Relaxed structures: Bi2Sb4Te9

Sheets with different numbers of layers were taken from layered Bi2Sb4Te9, stacked as in the bulk. Each sheet stands free in vacuum, and its atoms and in-plane lattice relaxed.

Bi2Sb4Te9 (C2/m), relaxed in PBE+D3(BJ) (VASP):
{"group": "C2/m", "cell": {"a": 20.165, "b": 4.309, "c": 14.113, "beta": 128.04}, "sites": [["Bi", "4i", 0.0336, 0.5, 0.365], ["Sb", "4i", 0.1358, 0, 0.9659], ["Sb", "4i", 0.1995, 0, 0.7017], ["Te", "2c", 0, 0, 0.5], ["Te", "4i", 0.051, 0, 0.2271], ["Te", "4i", 0.1154, 0.5, 0.0943], ["Te", "4i", 0.1676, 0.5, 0.8333], ["Te", "4i", 0.2241, 0.5, 0.5763]]}

A sheet of Bi2Sb4Te9 (C2/m), 1 layer, relaxed in PBE+D3(BJ) (VASP):
15
Lattice="11.3251 0.0035 0 -0.8064 4.1936 0 0 0 20.5039" pbc="T T F"
Te 2.33 0.448 6.459
Te 5.763 3.283 6.533
Te 9.704 1.866 6.578
Bi 3.223 2.794 8.199
Sb 0.002 0 8.267
Sb 7.303 1.404 8.283
Te 4.853 0.933 10.252
Te 0.794 2.327 10.251
Te 8.106 3.733 10.253
Sb 2.403 0.462 12.221
Sb 9.704 1.866 12.237
Bi 5.676 3.266 12.304
Te 0.002 0 13.926
Te 7.376 1.418 14.045
Te 3.137 2.778 13.971

A sheet of Bi2Sb4Te9 (C2/m), 2 layers, relaxed in PBE+D3(BJ) (VASP):
30
Lattice="11.3605 0.002 0 -0.8095 4.2096 0 0 0 30.5127" pbc="T T F"
Te 2.33 0.448 6.427
Te 5.779 3.294 6.504
Te 9.734 1.872 6.559
Sb 11.359 0.002 8.236
Sb 7.316 1.407 8.245
Bi 3.224 2.803 8.156
Te 4.856 0.934 10.208
Te 0.809 2.338 10.222
Te 8.131 3.746 10.205
Sb 2.407 0.463 12.191
Sb 9.73 1.871 12.168
Bi 5.686 3.276 12.237
Te 3.169 2.792 13.948
Te 10.53 4.208 13.873
Te 7.393 1.422 13.976
Te 0.719 2.321 16.536
Te 4.943 0.951 16.565
Te 8.133 3.747 16.64
Bi 2.426 0.466 18.276
Sb 9.742 1.874 18.345
Sb 5.705 3.28 18.322
Te 7.303 1.404 20.291
Te 3.256 2.809 20.304
Te 10.532 4.208 20.308
Sb 0.796 2.336 22.267
Sb 8.114 3.743 22.276
Bi 4.888 0.94 22.356
Te 2.333 0.449 24.009
Te 9.738 1.873 23.954
Te 5.782 3.294 24.085
